Cr2IrB2 (Pnnm)

The starting structure is Materials Project mp-1188995.

Method
VASP relaxed the atoms and the lattice in PBE, with PBE PAW potentials (B, Cr_pv, Ir), a 520 eV cutoff, Gaussian smearing of 0.1 eV and 4×3×9 k-points along the computed cell's own vectors. The spins are collinear and spin–orbit coupling is left out, so no moment has an orbital part. An atom's moment is the part within a sphere round it, so the atoms' moments needn't add up to the cell's.

Computing times, on virtual CPUs of a shared server
Method | k-points | Work | Runs | Total CPU time
PBE (VASP) | 4×3×9 | 1 cell of 20 atoms, relaxed | 4 | 2.3 h
A total includes any relaxation, mostly from another method's geometry, and further runs for band edges, spin states, other properties or references, whose cells and meshes can differ.

The PBE formation energy is against the pure elements, each relaxed by the same method, and has no fitted corrections. In a test on known compounds, such values lay typically 0.05 eV per atom from measured enthalpies, and over 0.18 in one case of ten. It doesn't show whether the crystal is stable against other compounds.

Structure
The crystal is orthorhombic, Pnnm (No. 58), with a = 7.197 Å, b = 9.320 Å, c = 2.902 Å. These and the sites are of the conventional cell, and the computed one has 20 atoms.

Element | Site | Position | Spin moment in PBE (μB)
B | 4g | 0.6170, 0.0371, 0 | 0.00
B | 4g | 0.6261, 0.2280, 0 | 0.00
Cr | 4g | 0.3105, 0.3597, 0 | 0.00
Cr | 4g | 0.0622, 0.6405, 0 | 0.00
Ir | 4g | 0.1262, 0.1041, 0 | 0.00

Results
Property | Method and value
Net spin moment of the 20-atom cell | PBE gives 0.00 μB
Formation energy | PBE gives −0.381 eV/atom
Volume | PBE gives 9.73 Å³ per atom

In PBE the state given has no atom with a moment of 0.1 μB or more, and no gap or one of under 0.1 eV. Its spins started with sizes of 3 μB on Cr. The crystal was first relaxed from a start with parallel spins, and two other patterns of signs were then tried at that geometry. Both ended with much the same moments as the first. An order that wasn't tried may lie lower. The relaxation kept the symmetry of the atoms and their starting spins. Any distortions of under 0.02 Å were then averaged out.